Computed properties of CaOsSe3 (I4/mcm)

CaOsSe3 was derived from CaRuO3 (I4/mcm; itself made from SrRuO3 by substitution) by replacing Ru by Os, then replacing O by Se.

The geometry is from PBE (VASP, 520 eV cutoff) under symmetry constraints. Values from the machine-learned potential MACE-MPA-0 follow a separate relaxation.

Computing times, on virtual CPUs of a shared server
Method | k-points | One run
PBE (VASP) | 7×7×7 | 3.4 min on 2 CPUs
MACE-MPA-0 | n/a | 1 s on 1 CPU
One run is the wall time to compute the 10-atom cell from scratch, at fixed geometry with those k-points, plus any analysis of its bands, orbitals and charges, which differs between methods.

The cell's proportions changed by 32% as it relaxed. A machine-learned potential finds that this structure, once disturbed, distorts and gains at least 60 meV per atom. The density of states is a broadened average over interpolated bands, and can be 20% or more from the value at the Fermi level itself.

data_CaOsSe3
_symmetry_space_group_name_H-M 'I4/mcm'
_symmetry_Int_Tables_number 140
_cell_length_a 6.336
_cell_length_b 6.336
_cell_length_c 11.386
_cell_angle_alpha 90
_cell_angle_beta 90
_cell_angle_gamma 90
loop_
_atom_site_label
_atom_site_fract_x
_atom_site_fract_y
_atom_site_fract_z
Se1 0.3539 0.1461 0
Se2 0 0 0.25
Ca1 0 0.5 0.25
Os1 0 0 0

Formation energy (eV/atom): PBE gives −0.506, MACE-MPA-0 gives −0.569
Volume per atom (Å³): PBE gives 22.85, MACE-MPA-0 gives 22.17
Density of states at E_F (states/eV per atom): PBE gives 0.64

It has no band gap in PBE, and the states at the Fermi level are mainly Os d and Se p.

At 0 K, MACE-MPA-0 finds it unstable, with imaginary vibration at the zone centre (down to 60i cm⁻¹).